Crystal record: CrMoC2 (P4/mmm)

CrMoC2 was modelled from VTaC2 (P4/mmm; itself made from TaC by substitution) by replacing V by Cr, then replacing Ta by Mo.

We optimised the atoms and lattice with plane-wave PBEsol in VASP, keeping the symmetry. For comparison we relaxed it with the machine-learned potential PET-OMat-S and r2SCAN (our DFT code).

Computing times, on virtual CPUs of a shared Intel Xeon (Granite Rapids) server
Method | k-points | One run
PBEsol (VASP) | 11×11×8 | not given
r2SCAN (our DFT code) | 11×11×8 | 63 s on 1 CPU
PET-OMat-S | n/a | under 1 s on 1 CPU
One run is the wall time to compute the 4-atom cell from scratch, at fixed geometry with those k-points, plus any analysis of its bands, orbitals and charges, which differs between methods.

A machine-learned potential finds that this structure, once disturbed, distorts and gains at least 11 meV per atom. The formation energy's elemental references include diamond-cubic C. Bulk CrMoC2 was computed with parallel spins. At its relaxed geometry under PBEsol, the lower of two antiparallel starts ends within 15 meV per magnetic atom, so the true order is left open.

The crystal is tetragonal (P4/mmm). Its primitive cell in POSCAR format:
CrMoC2
1.0
2.9998 0 0
0 2.9998 0
0 0 4.1969
C Cr Mo
2 1 1
Direct
0 0 0.5
0.5 0.5 0
0.5 0.5 0.5
0 0 0

Formation energy (eV/atom): PBEsol gives 0.106, PET-OMat-S gives 0.134, r2SCAN gives 0.039
Spin moment per atom (μB): PBEsol gives 0.42, r2SCAN gives 0.50
Volume per atom (Å³): PBEsol gives 9.44, PET-OMat-S gives 9.69, r2SCAN gives 9.78
Bulk modulus (GPa): PBEsol gives 310, PET-OMat-S gives 247, r2SCAN gives 298

It has no band gap in PBEsol, and the states at the Fermi level are mainly Cr d and Mo d.

At 0 K, PBEsol in our DFT code finds no imaginary vibration at the zone centre, though PET-OMat-S finds it unstable, with imaginary vibration in a supercell of 32 atoms (down to 95i cm⁻¹). In PBEsol it is unstable against its elements.